Relaxed structures: ScAsO3

In ScAsO3, a fraction x of the As atoms was replaced by Sb. Every composition used one cell of 20 atoms with 4 of these sites, and the atoms and the lattice relaxed.

Sc4SbAs3O12 (R3m), relaxed in PBEsol:
{"group": "R3m", "cell": {"a": 11.51, "c": 7.533}, "sites": [["As", "9b", 0.1671, 0.3342, 0.7014], ["O", "9b", 0.0765, 0.153, 0.2256], ["O", "9b", 0.1848, 0.0924, 0.8951], ["O", "18c", 0.0191, 0.2582, 0.5585], ["Sb", "3a", 0, 0, 0.4001], ["Sc", "3a", 0, 0, 0.0119], ["Sc", "9b", 0.1673, 0.3345, 0.3345]]}

Sc4SbAs3O12 (R3m), relaxed in r2SCAN:
{"group": "R3m", "cell": {"a": 11.556, "c": 7.579}, "sites": [["As", "9b", 0.1672, 0.3343, 0.6991], ["O", "9b", 0.0763, 0.1526, 0.2268], ["O", "9b", 0.1854, 0.0927, 0.896], ["O", "18c", 0.0199, 0.259, 0.5596], ["Sb", "3a", 0, 0, 0.3968], ["Sc", "3a", 0, 0, 0.011], ["Sc", "9b", 0.1674, 0.3348, 0.3339]]}

Sc2SbAsO6 (Pm), relaxed in HSE06:
{"group": "Pm", "cell": {"a": 4.189, "b": 5.795, "c": 6.069, "beta": 93.65}, "sites": [["As", "1b", 0.6386, 0.5, 0.8635], ["O", "1a", 0.4662, 0, 0.0737], ["O", "1b", 0.4843, 0.5, 0.5777], ["O", "2c", 0.9179, 0.2784, 0.7995], ["O", "2c", 0.931, 0.2262, 0.302], ["Sb", "1a", 0.6042, 0, 0.3921], ["Sc", "1a", 0.9879, 0, 0.0067], ["Sc", "1b", 0.0046, 0.5, 0.4998]]}

Sc2SbAsO6 (Pm), relaxed in PBEsol:
{"group": "Pm", "cell": {"a": 4.162, "b": 5.782, "c": 6.013, "beta": 93.08}, "sites": [["As", "1b", 0.6345, 0.5, 0.8679], ["O", "1a", 0.4676, 0, 0.0719], ["O", "1b", 0.484, 0.5, 0.5755], ["O", "2c", 0.9197, 0.2772, 0.7983], ["O", "2c", 0.9335, 0.2264, 0.3008], ["Sb", "1a", 0.5978, 0, 0.3976], ["Sc", "1a", 0.9888, 0, 0.0065], ["Sc", "1b", 0.0044, 0.5, 0.4987]]}

Sc2SbAsO6 (Pm), relaxed in r2SCAN:
{"group": "Pm", "cell": {"a": 4.185, "b": 5.809, "c": 6.045, "beta": 93.16}, "sites": [["As", "1b", 0.6371, 0.5, 0.8657], ["O", "1a", 0.4671, 0, 0.0733], ["O", "1b", 0.4845, 0.5, 0.5776], ["O", "2c", 0.9186, 0.2785, 0.7993], ["O", "2c", 0.9308, 0.226, 0.3014], ["Sb", "1a", 0.6013, 0, 0.3943], ["Sc", "1a", 0.9893, 0, 0.0054], ["Sc", "1b", 0.0056, 0.5, 0.4985]]}

Sc4Sb3AsO12 (R3m), relaxed in PBEsol:
{"group": "R3m", "cell": {"a": 11.602, "c": 7.456}, "sites": [["As", "3a", 0, 0, 0.8662], ["O", "9b", 0.0735, 0.147, 0.7229], ["O", "9b", 0.1819, 0.0909, 0.3866], ["O", "18c", 0.014, 0.2588, 0.056], ["Sb", "9b", 0.0014, 0.5007, 0.8983], ["Sc", "3a", 0, 0, 0.4943], ["Sc", "9b", 0.0014, 0.5007, 0.5045]]}

Sc4Sb3AsO12 (R3m), relaxed in r2SCAN:
{"group": "R3m", "cell": {"a": 11.665, "c": 7.502}, "sites": [["As", "3a", 0, 0, 0.8639], ["O", "9b", 0.0731, 0.1462, 0.724], ["O", "9b", 0.1825, 0.0913, 0.388], ["O", "18c", 0.0144, 0.2587, 0.0572], ["Sb", "9b", 0.0013, 0.5007, 0.8949], ["Sc", "3a", 0, 0, 0.4938], ["Sc", "9b", 0.0016, 0.5008, 0.5036]]}
